Crystal record: KAuBr2 (P63/mmc)

KAuBr2 was built from KAuCl2 (P63/mmc) by replacing Cl by Br.

Method
HSE06: hybrid DFT (our DFT code), gave the structure
r2SCAN: meta-GGA DFT (our DFT code), relaxed for itself
HISS+SOC: hybrid DFT (our DFT code), relaxed for itself
PET-MAD-S 1.6: machine-learned potential, relaxed for itself

Computing times, on virtual CPUs of a shared AMD EPYC server
Method | k-points | One run
HSE06 (our DFT code) | 6×6×2 | 45 s on 4 CPUs
r2SCAN (our DFT code) | 6×6×2 | 37 s on 1 CPU
rSCAN (GPAW) | 6×6×2 | not given
MS0 (VASP) | 6×6×2 | not given
HISS+SOC (our DFT code) | 3×3×1 | 2.2 min on 2 CPUs
PET-MAD-S 1.6 | n/a | under 1 s on 1 CPU
One run is the wall time to compute the 8-atom cell from scratch, at fixed geometry with those k-points, plus any analysis of its bands, orbitals and charges, which differs between methods. Semilocal runs correct the energies, forces and stresses of HISS+SOC (our DFT code) for a coarse k-mesh, and a single run's time leaves them out.

The formation energy's elemental references include the Br2 molecule. HISS is a doubly range-separated hybrid on PBE, with exact exchange only at middle range.

Structure
The crystal is hexagonal, P63/mmc (No. 194), with a = 5.273 Å, c = 15.298 Å. Its sites are Br 4f (1/3, 2/3, 0.0930); K 2a (0, 0, 0); Au 2c (1/3, 2/3, 1/4). K has 6 Br at 3.36 Å.

Properties
Property | HSE06 | r2SCAN | HISS+SOC | PET-MAD-S 1.6
Band gap (eV) | 4.43 | 3.57 | 4.72 | n/a
Formation energy (eV/atom) | −1.095 | −1.107 | n/a | −1.123
Volume per atom (Å³) | 46.05 | 44.32 | 45.23 | 43.24
Bulk modulus (GPa) | n/a | n/a | 9 | n/a
Harmonic-mean electron mass (m_e) | n/a | 0.568 | 0.542 | n/a
Harmonic-mean hole mass (m_e) | n/a | n/a | 1.67 | n/a
Shear modulus (GPa) | n/a | n/a | 2 | n/a
Highest TO phonon at Γ (cm⁻¹) | 251 | 251 | 259 | 250

In HSE06 the gap is direct.

Stability
At 0 K, HSE06 finds no imaginary vibration at the zone centre, though r2SCAN finds a vibration that is very soft or unstable.